Relaxed structures: Ti2Mo2S5Te3

A uniaxial stress strained Ti2Mo2S5Te3 along [1-100]. Positive strain is tensile. Indices refer to the conventional cell of the ordered crystal (P3m1). The atoms and the rest of the lattice relaxed, so that the only stress is the imposed one.

Ti2Mo2S5Te3 (P3m1), relaxed in r2SCAN+D3(BJ):
{"group": "P3m1", "cell": {"a": 3.371, "c": 25.853}, "sites": [["Mo", "1c", "2/3", "1/3", 0.3814], ["Mo", "1c", "2/3", "1/3", 0.8684], ["S", "1a", 0, 0, 0.3235], ["S", "1a", 0, 0, 0.4393], ["S", "1a", 0, 0, 0.8122], ["S", "1c", "2/3", "1/3", 0.0664], ["S", "1c", "2/3", "1/3", 0.557], ["Te", "1a", 0, 0, 0.9413], ["Te", "1c", "2/3", "1/3", 0.1956], ["Te", "1c", "2/3", "1/3", 0.6862], ["Ti", "1a", 0, 0, 0.1193], ["Ti", "1a", 0, 0, 0.6095]]}

Ti2Mo2S5Te3 (P3m1), relaxed in r2SCAN+D3(BJ)-ATM:
{"group": "P3m1", "cell": {"a": 3.377, "c": 26.082}, "sites": [["Mo", "1c", "2/3", "1/3", 0.3814], ["Mo", "1c", "2/3", "1/3", 0.8685], ["S", "1a", 0, 0, 0.324], ["S", "1a", 0, 0, 0.4386], ["S", "1a", 0, 0, 0.8129], ["S", "1c", "2/3", "1/3", 0.0668], ["S", "1c", "2/3", "1/3", 0.5576], ["Te", "1a", 0, 0, 0.9408], ["Te", "1c", "2/3", "1/3", 0.1949], ["Te", "1c", "2/3", "1/3", 0.6856], ["Ti", "1a", 0, 0, 0.1193], ["Ti", "1a", 0, 0, 0.6096]]}

Ti2Mo2S5Te3 (P3m1), relaxed in HSE06+D3(BJ):
{"group": "P3m1", "cell": {"a": 3.314, "c": 24.777}, "sites": [["Mo", "1c", "2/3", "1/3", 0.3806], ["Mo", "1c", "2/3", "1/3", 0.8683], ["S", "1a", 0, 0, 0.3205], ["S", "1a", 0, 0, 0.4407], ["S", "1a", 0, 0, 0.8098], ["S", "1c", "2/3", "1/3", 0.064], ["S", "1c", "2/3", "1/3", 0.5554], ["Te", "1a", 0, 0, 0.944], ["Te", "1c", "2/3", "1/3", 0.1975], ["Te", "1c", "2/3", "1/3", 0.6891], ["Ti", "1a", 0, 0, 0.1195], ["Ti", "1a", 0, 0, 0.6104]]}

Ti2Mo2S5Te3 (P3m1), +0.75% uniaxial strain along [1-100], relaxed in r2SCAN+D3(BJ) (doubtful: two programs disagree under rVV10):
{"group": "Cm", "cell": {"a": 5.883, "b": 3.36, "c": 25.81, "beta": 90.08}, "sites": [["Mo", "2a", 0.3325, 0, 0.6185], ["Mo", "2a", 0.3333, 0, 0.1315], ["S", "2a", 0.001, 0, 0.1877], ["S", "2a", 0.3327, 0, 0.443], ["S", "2a", 0.3329, 0, 0.9338], ["S", "2a", 0.4992, 0.5, 0.5607], ["S", "2a", 0.4999, 0.5, 0.6764], ["Te", "2a", 0.0001, 0, 0.0586], ["Te", "2a", 0.3319, 0, 0.3138], ["Te", "2a", 0.332, 0, 0.8045], ["Ti", "2a", 0.0021, 0, 0.8808], ["Ti", "2a", 0.0025, 0, 0.3906]]}

Ti2Mo2S5Te3 (P3m1), +0.75% uniaxial strain along [1-100], relaxed in rVV10 (doubtful: two programs disagree under rVV10):
{"group": "Cm", "cell": {"a": 5.963, "b": 3.404, "c": 26.023, "beta": 90.08}, "sites": [["Mo", "2a", 0.3325, 0, 0.6184], ["Mo", "2a", 0.3335, 0, 0.1318], ["S", "2a", 0.0013, 0, 0.1882], ["S", "2a", 0.3324, 0, 0.4438], ["S", "2a", 0.3331, 0, 0.9339], ["S", "2a", 0.4992, 0.5, 0.5602], ["S", "2a", 0.5, 0.5, 0.6767], ["Te", "2a", 0.0004, 0, 0.0579], ["Te", "2a", 0.3313, 0, 0.3135], ["Te", "2a", 0.3317, 0, 0.8034], ["Ti", "2a", 0.0019, 0, 0.8809], ["Ti", "2a", 0.0027, 0, 0.3915]]}

Ti2Mo2S5Te3 (P3m1), +0.75% uniaxial strain along [1-100], relaxed in r2SCAN+D3(BJ)-ATM:
{"group": "Cm", "cell": {"a": 5.894, "b": 3.365, "c": 26.051, "beta": 90.07}, "sites": [["Mo", "2a", 0.3326, 0, 0.6186], ["Mo", "2a", 0.3332, 0, 0.1314], ["S", "2a", 0.0009, 0, 0.187], ["S", "2a", 0.3324, 0, 0.9332], ["S", "2a", 0.3331, 0, 0.4424], ["S", "2a", 0.4993, 0.5, 0.5614], ["S", "2a", 0.5, 0.5, 0.676], ["Te", "2a", 0.0001, 0, 0.0591], ["Te", "2a", 0.3316, 0, 0.8052], ["Te", "2a", 0.3323, 0, 0.3144], ["Ti", "2a", 0.0016, 0, 0.8808], ["Ti", "2a", 0.0028, 0, 0.3905]]}

Ti2Mo2S5Te3 (P3m1), +0.75% uniaxial strain along [1-100], relaxed in HSE06+D3(BJ):
{"group": "Cm", "cell": {"a": 5.783, "b": 3.3, "c": 24.771, "beta": 90.07}, "sites": [["Mo", "2a", 0.3317, 0, 0.1318], ["Mo", "2a", 0.3339, 0, 0.6194], ["S", "2a", 0.0006, 0, 0.5594], ["S", "2a", 0.0013, 0, 0.6795], ["S", "2a", 0.3322, 0, 0.4445], ["S", "2a", 0.3335, 0, 0.9357], ["S", "2a", 0.4995, 0.5, 0.1902], ["Te", "2a", 0.3298, 0, 0.3109], ["Te", "2a", 0.3338, 0, 0.8024], ["Te", "2a", 0.4987, 0.5, 0.0562], ["Ti", "2a", 0.0014, 0, 0.3896], ["Ti", "2a", 0.0037, 0, 0.8804]]}

Ti2Mo2S5Te3 (P3m1), +1.5% uniaxial strain along [1-100], relaxed in r2SCAN+D3(BJ):
{"group": "Cm", "cell": {"a": 5.927, "b": 3.348, "c": 25.786, "beta": 90.12}, "sites": [["Mo", "2a", 0.3333, 0, 0.1315], ["Mo", "2a", 0.3333, 0, 0.6185], ["S", "2a", 0.0002, 0, 0.5607], ["S", "2a", 0.0012, 0, 0.6764], ["S", "2a", 0.0019, 0, 0.1876], ["S", "2a", 0.3304, 0, 0.443], ["S", "2a", 0.3323, 0, 0.9337], ["Te", "2a", 0.0006, 0, 0.0586], ["Te", "2a", 0.329, 0, 0.3139], ["Te", "2a", 0.3314, 0, 0.8045], ["Ti", "2a", 0.0028, 0, 0.3907], ["Ti", "2a", 0.0035, 0, 0.8808]]}

Ti2Mo2S5Te3 (P3m1), +1.5% uniaxial strain along [1-100], relaxed in rVV10:
{"group": "Cm", "cell": {"a": 6.007, "b": 3.391, "c": 26.006, "beta": 90.13}, "sites": [["Mo", "2a", 0.3332, 0, 0.6184], ["Mo", "2a", 0.3336, 0, 0.1318], ["S", "2a", 0, 0, 0.5602], ["S", "2a", 0.0012, 0, 0.6766], ["S", "2a", 0.0023, 0, 0.1882], ["S", "2a", 0.3309, 0, 0.4438], ["S", "2a", 0.332, 0, 0.9338], ["Te", "2a", 0.001, 0, 0.0579], ["Te", "2a", 0.3291, 0, 0.3135], ["Te", "2a", 0.3299, 0, 0.8034], ["Ti", "2a", 0.0031, 0, 0.8809], ["Ti", "2a", 0.0039, 0, 0.3915]]}

Ti2Mo2S5Te3 (P3m1), +1.5% uniaxial strain along [1-100], relaxed in r2SCAN+D3(BJ)-ATM:
{"group": "Cm", "cell": {"a": 5.937, "b": 3.354, "c": 26.02, "beta": 90.12}, "sites": [["Mo", "2a", 0.3329, 0, 0.6185], ["Mo", "2a", 0.3329, 0, 0.1315], ["S", "2a", 0.0008, 0, 0.6758], ["S", "2a", 0.0015, 0, 0.1871], ["S", "2a", 0.3318, 0, 0.4425], ["S", "2a", 0.3319, 0, 0.9331], ["S", "2a", 0.4997, 0.5, 0.5613], ["Te", "2a", 0.0002, 0, 0.0592], ["Te", "2a", 0.3305, 0, 0.3145], ["Te", "2a", 0.3309, 0, 0.8051], ["Ti", "2a", 0.0031, 0, 0.8807], ["Ti", "2a", 0.0038, 0, 0.3906]]}

Ti2Mo2S5Te3 (P3m1), +1.5% uniaxial strain along [1-100], relaxed in HSE06+D3(BJ):
{"group": "Cm", "cell": {"a": 5.826, "b": 3.291, "c": 24.753, "beta": 90.09}, "sites": [["Mo", "2a", 0.3313, 0, 0.1317], ["Mo", "2a", 0.335, 0, 0.6194], ["S", "2a", 0.002, 0, 0.5594], ["S", "2a", 0.0028, 0, 0.6795], ["S", "2a", 0.3301, 0, 0.4444], ["S", "2a", 0.333, 0, 0.9357], ["S", "2a", 0.4998, 0.5, 0.19], ["Te", "2a", 0.3278, 0, 0.311], ["Te", "2a", 0.3336, 0, 0.8025], ["Te", "2a", 0.4988, 0.5, 0.0562], ["Ti", "2a", 0.0011, 0, 0.3896], ["Ti", "2a", 0.0047, 0, 0.8805]]}

Ti2Mo2S5Te3 (P3m1), +2.25% uniaxial strain along [1-100], relaxed in r2SCAN+D3(BJ):
{"group": "Cm", "cell": {"a": 5.971, "b": 3.339, "c": 25.773, "beta": 90.16}, "sites": [["Mo", "2a", 0.333, 0, 0.6185], ["Mo", "2a", 0.3334, 0, 0.1316], ["S", "2a", 0, 0, 0.5608], ["S", "2a", 0.0014, 0, 0.6763], ["S", "2a", 0.0028, 0, 0.1876], ["S", "2a", 0.3301, 0, 0.9335], ["S", "2a", 0.3312, 0, 0.443], ["Te", "2a", 0.0011, 0, 0.0588], ["Te", "2a", 0.3287, 0, 0.8045], ["Te", "2a", 0.3301, 0, 0.3139], ["Ti", "2a", 0.0027, 0, 0.8807], ["Ti", "2a", 0.0053, 0, 0.3907]]}

Ti2Mo2S5Te3 (P3m1), +2.25% uniaxial strain along [1-100], relaxed in rVV10:
{"group": "Cm", "cell": {"a": 6.052, "b": 3.377, "c": 25.995, "beta": 90.16}, "sites": [["Mo", "2a", 0.3339, 0, 0.6184], ["Mo", "2a", 0.3339, 0, 0.1319], ["S", "2a", 0.001, 0, 0.5603], ["S", "2a", 0.0024, 0, 0.6766], ["S", "2a", 0.0036, 0, 0.1882], ["S", "2a", 0.3297, 0, 0.9337], ["S", "2a", 0.3303, 0, 0.4437], ["Te", "2a", 0.0018, 0, 0.058], ["Te", "2a", 0.3273, 0, 0.8033], ["Te", "2a", 0.3283, 0, 0.3135], ["Ti", "2a", 0.0027, 0, 0.8809], ["Ti", "2a", 0.0052, 0, 0.3916]]}

Ti2Mo2S5Te3 (P3m1), +2.25% uniaxial strain along [1-100], relaxed in r2SCAN+D3(BJ)-ATM:
{"group": "Cm", "cell": {"a": 5.981, "b": 3.343, "c": 26.002, "beta": 90.15}, "sites": [["Mo", "2a", 0.333, 0, 0.6186], ["Mo", "2a", 0.3334, 0, 0.1315], ["S", "2a", 0.0013, 0, 0.6758], ["S", "2a", 0.0027, 0, 0.187], ["S", "2a", 0.3301, 0, 0.933], ["S", "2a", 0.3314, 0, 0.4424], ["S", "2a", 0.5, 0.5, 0.5614], ["Te", "2a", 0.0011, 0, 0.0593], ["Te", "2a", 0.3288, 0, 0.8051], ["Te", "2a", 0.3302, 0, 0.3145], ["Ti", "2a", 0.0028, 0, 0.8808], ["Ti", "2a", 0.0052, 0, 0.3907]]}

Ti2Mo2S5Te3 (P3m1), +2.25% uniaxial strain along [1-100], relaxed in HSE06+D3(BJ):
{"group": "Cm", "cell": {"a": 5.869, "b": 3.277, "c": 24.753, "beta": 90.16}, "sites": [["Mo", "2a", 0.3321, 0, 0.1315], ["Mo", "2a", 0.3339, 0, 0.6195], ["S", "2a", 0.001, 0, 0.5596], ["S", "2a", 0.0016, 0, 0.1898], ["S", "2a", 0.0024, 0, 0.6795], ["S", "2a", 0.3307, 0, 0.9357], ["S", "2a", 0.3308, 0, 0.4445], ["Te", "2a", 0.3286, 0, 0.3108], ["Te", "2a", 0.3304, 0, 0.8026], ["Te", "2a", 0.4999, 0.5, 0.0561], ["Ti", "2a", 0.0038, 0, 0.8806], ["Ti", "2a", 0.0048, 0, 0.3897]]}

Ti2Mo2S5Te3 (P3m1), +2.25% uniaxial strain along [1-100], other dimensions held, relaxed in r2SCAN+D3(BJ) (doubtful: two programs disagree under rVV10):
{"group": "Cm", "cell": {"a": 5.971, "b": 3.371, "c": 25.841, "beta": 90.0}, "sites": [["Mo", "2a", 0.3326, 0, 0.1317], ["Mo", "2a", 0.3333, 0, 0.6185], ["S", "2a", 0.0006, 0, 0.5611], ["S", "2a", 0.0007, 0, 0.676], ["S", "2a", 0.0007, 0, 0.1874], ["S", "2a", 0.3307, 0, 0.9331], ["S", "2a", 0.3318, 0, 0.4424], ["Te", "2a", 0.0006, 0, 0.0592], ["Te", "2a", 0.3312, 0, 0.805], ["Te", "2a", 0.3319, 0, 0.3143], ["Ti", "2a", 0.0023, 0, 0.8807], ["Ti", "2a", 0.0036, 0, 0.3906]]}

Ti2Mo2S5Te3 (P3m1), +2.25% uniaxial strain along [1-100], other dimensions held, relaxed in rVV10 (doubtful: two programs disagree under rVV10):
{"group": "Cm", "cell": {"a": 6.052, "b": 3.417, "c": 26.06, "beta": 90.0}, "sites": [["Mo", "2a", 0.333, 0, 0.1319], ["Mo", "2a", 0.3331, 0, 0.6183], ["S", "2a", 0.0004, 0, 0.5605], ["S", "2a", 0.0005, 0, 0.6763], ["S", "2a", 0.0012, 0, 0.1878], ["S", "2a", 0.3307, 0, 0.9333], ["S", "2a", 0.3312, 0, 0.4431], ["Te", "2a", 0.001, 0, 0.0585], ["Te", "2a", 0.3305, 0, 0.804], ["Te", "2a", 0.3315, 0, 0.314], ["Ti", "2a", 0.0024, 0, 0.881], ["Ti", "2a", 0.0045, 0, 0.3915]]}

Ti2Mo2S5Te3 (P3m1), +2.25% uniaxial strain along [1-100], other dimensions held, relaxed in r2SCAN+D3(BJ)-ATM:
{"group": "Cm", "cell": {"a": 5.981, "b": 3.377, "c": 26.083, "beta": 90.0}, "sites": [["Mo", "2a", 0.3325, 0, 0.1315], ["Mo", "2a", 0.3335, 0, 0.6186], ["S", "2a", 0.0006, 0, 0.1867], ["S", "2a", 0.0008, 0, 0.5617], ["S", "2a", 0.0008, 0, 0.6756], ["S", "2a", 0.3306, 0, 0.9327], ["S", "2a", 0.332, 0, 0.4417], ["Te", "2a", 0.0004, 0, 0.0598], ["Te", "2a", 0.3314, 0, 0.8057], ["Te", "2a", 0.3319, 0, 0.3149], ["Ti", "2a", 0.0022, 0, 0.8808], ["Ti", "2a", 0.0034, 0, 0.3904]]}

Ti2Mo2S5Te3 (P3m1), +2.25% uniaxial strain along [1-100], other dimensions held, relaxed in HSE06+D3(BJ):
{"group": "Cm", "cell": {"a": 5.869, "b": 3.314, "c": 24.787, "beta": 90.0}, "sites": [["Mo", "2a", 0.3315, 0, 0.1318], ["Mo", "2a", 0.3356, 0, 0.6194], ["S", "2a", 0.003, 0, 0.5597], ["S", "2a", 0.0031, 0, 0.6791], ["S", "2a", 0.3299, 0, 0.4439], ["S", "2a", 0.3317, 0, 0.9354], ["S", "2a", 0.4996, 0.5, 0.1898], ["Te", "2a", 0.3287, 0, 0.3113], ["Te", "2a", 0.3337, 0, 0.803], ["Te", "2a", 0.4995, 0.5, 0.0567], ["Ti", "2a", 0.0036, 0, 0.8806], ["Ti", "2a", 0.5, 0.5, 0.3895]]}
